Relaxed structures: KLi2As

In KLi2As, a fraction x of the As atoms was replaced by Sb. Every composition used one cell of 8 atoms with 2 of these sites, and the atoms and the lattice relaxed.

KLi2As (Pmmn), relaxed in PBEsol (GPAW):
{"group": "Pmmn", "origin": 2, "cell": {"a": 4.453, "b": 6.572, "c": 6.292}, "sites": [["As", "2b", 0.25, 0.75, 0.3301], ["K", "2a", 0.25, 0.25, 0.0975], ["Li", "4e", 0.25, 0.0511, 0.5992]]}

KLi2As (Pmmn), relaxed in AM05 (VASP):
{"group": "Pmmn", "origin": 2, "cell": {"a": 4.456, "b": 6.641, "c": 6.323}, "sites": [["As", "2b", 0.25, 0.75, 0.3352], ["K", "2a", 0.25, 0.25, 0.0977], ["Li", "4e", 0.25, 0.0533, 0.5966]]}

KLi2As (Pmmn), relaxed in PBE0-1/3 (VASP):
{"group": "Pmmn", "origin": 2, "cell": {"a": 4.42, "b": 6.668, "c": 6.245}, "sites": [["As", "2b", 0.25, 0.75, 0.3401], ["K", "2a", 0.25, 0.25, 0.1], ["Li", "4e", 0.25, 0.0556, 0.5956]]}

KLi2As (Pmmn), relaxed in LDA (SIESTA):
{"group": "Pmmn", "origin": 2, "cell": {"a": 4.386, "b": 6.472, "c": 6.084}, "sites": [["As", "2b", 0.25, 0.75, 0.3268], ["K", "2a", 0.25, 0.25, 0.1038], ["Li", "4e", 0.25, 0.049, 0.6049]]}

K2Li4SbAs (Pmm2), relaxed in PBEsol (GPAW):
{"group": "Pmm2", "cell": {"a": 4.6, "b": 6.775, "c": 6.408}, "sites": [["As", "1b", 0, 0.5, 0.672], ["K", "1a", 0, 0, 0.889], ["K", "1d", 0.5, 0.5, 0.0934], ["Li", "2g", 0, 0.211, 0.4053], ["Li", "2h", 0.5, 0.31, 0.607], ["Sb", "1c", 0.5, 0, 0.3211]]}

K2Li4SbAs (Pmm2), relaxed in AM05 (VASP):
{"group": "Pmm2", "cell": {"a": 4.612, "b": 6.85, "c": 6.459}, "sites": [["As", "1b", 0, 0.5, 0.6669], ["K", "1a", 0, 0, 0.8896], ["K", "1d", 0.5, 0.5, 0.0936], ["Li", "2g", 0, 0.2092, 0.4082], ["Li", "2h", 0.5, 0.3122, 0.6042], ["Sb", "1c", 0.5, 0, 0.325]]}

K2Li4SbAs (Pmm2), relaxed in r2SCAN (GPAW):
{"group": "Pmm2", "cell": {"a": 4.615, "b": 6.867, "c": 6.425}, "sites": [["As", "1b", 0, 0.5, 0.6668], ["K", "1a", 0, 0, 0.8886], ["K", "1d", 0.5, 0.5, 0.0934], ["Li", "2g", 0, 0.2091, 0.4082], ["Li", "2h", 0.5, 0.3127, 0.6044], ["Sb", "1c", 0.5, 0, 0.326]]}

K2Li4SbAs (Pmm2), relaxed in PBE0-1/3 (VASP):
{"group": "Pmm2", "cell": {"a": 4.578, "b": 6.882, "c": 6.396}, "sites": [["As", "1b", 0, 0.5, 0.6622], ["K", "1a", 0, 0, 0.8875], ["K", "1d", 0.5, 0.5, 0.0951], ["Li", "2g", 0, 0.2077, 0.4094], ["Li", "2h", 0.5, 0.3145, 0.6034], ["Sb", "1c", 0.5, 0, 0.3296]]}

K2Li4SbAs (Pmm2), relaxed in LDA (SIESTA):
{"group": "Pmm2", "cell": {"a": 4.535, "b": 6.681, "c": 6.184}, "sites": [["As", "1b", 0, 0.5, 0.6752], ["K", "1a", 0, 0, 0.8814], ["K", "1d", 0.5, 0.5, 0.1014], ["Li", "2g", 0, 0.213, 0.3987], ["Li", "2h", 0.5, 0.3078, 0.6135], ["Sb", "1c", 0.5, 0, 0.3177]]}

KLi2Sb (Pmmn), relaxed in PBEsol (GPAW) (doubtful):
{"group": "Pmmn", "origin": 2, "cell": {"a": 4.752, "b": 6.998, "c": 6.456}, "sites": [["K", "2a", 0.25, 0.25, 0.109], ["Li", "4e", 0.25, 0.0505, 0.6045], ["Sb", "2b", 0.25, 0.75, 0.3205]]}

KLi2Sb (Pmmn), relaxed in AM05 (VASP):
{"group": "Pmmn", "origin": 2, "cell": {"a": 4.771, "b": 7.074, "c": 6.535}, "sites": [["K", "2a", 0.25, 0.25, 0.1077], ["Li", "4e", 0.25, 0.0525, 0.6009], ["Sb", "2b", 0.25, 0.75, 0.3246]]}

KLi2Sb (Pmmn), relaxed in r2SCAN (GPAW):
{"group": "Pmmn", "origin": 2, "cell": {"a": 4.777, "b": 7.092, "c": 6.501}, "sites": [["K", "2a", 0.25, 0.25, 0.1084], ["Li", "4e", 0.25, 0.0526, 0.6015], ["Sb", "2b", 0.25, 0.75, 0.3249]]}

KLi2Sb (Pmmn), relaxed in PBE0-1/3 (VASP):
{"group": "Pmmn", "origin": 2, "cell": {"a": 4.744, "b": 7.106, "c": 6.478}, "sites": [["K", "2a", 0.25, 0.25, 0.1096], ["Li", "4e", 0.25, 0.0535, 0.601], ["Sb", "2b", 0.25, 0.75, 0.3287]]}

KLi2Sb (Pmmn), relaxed in LDA (SIESTA):
{"group": "Pmmn", "origin": 2, "cell": {"a": 4.69, "b": 6.908, "c": 6.214}, "sites": [["K", "2a", 0.25, 0.25, 0.1181], ["Li", "4e", 0.25, 0.0479, 0.6123], ["Sb", "2b", 0.25, 0.75, 0.3163]]}
